Computed properties of Sc2HgSe2Te2 (R3m)

Sc2HgSe2Te2 was derived from Sc2ZnS2Te2 (R3m; itself made from ZnIn2S4 by substitution) by replacing Zn by Hg, then replacing S by Se.

VASP relaxed the cell in PBE+D3(BJ), with PBE PAW potentials (Sc_sv, Se, Te, Hg), a 520 eV cutoff, Gaussian smearing of 0.1 eV.

Computing times, on virtual CPUs of a shared server
Method | k-points | One run
PBE+D3(BJ) (VASP) | 7×7×7 | 3.3 min on 2 CPUs
SCAN (VASP) | 7×7×7 | 16 min on 2 CPUs
One run is the wall time to compute the 7-atom cell from scratch, at fixed geometry with those k-points, plus any analysis of its bands, orbitals and charges, which differs between methods.

A machine-learned potential finds that this structure, once disturbed, distorts and gains at least 145 meV per atom. Spin-orbit coupling is left out of the properties listed below, though the crystal holds Hg and Te.

The crystal is trigonal (R3m). Its primitive cell in extended XYZ format, in Å:
7
Lattice="2.1043 3.6447 0 -2.1043 3.6447 0 0 -2.4298 13.7323" pbc="T T T"
Se 0 4.86 12.09
Se 0 2.43 8.334
Sc 0 4.86 7.161
Sc 0 0 2.654
Hg 0 2.43 11.158
Te 0 4.86 1.312
Te 0 0 5.407

Hg has 4 Se at 2.60 to 2.82 Å.

Property | PBE+D3(BJ)
Band gap (eV) | 0.06
Formation energy (eV/atom) | −0.810
Volume per atom (Å³) | 30.09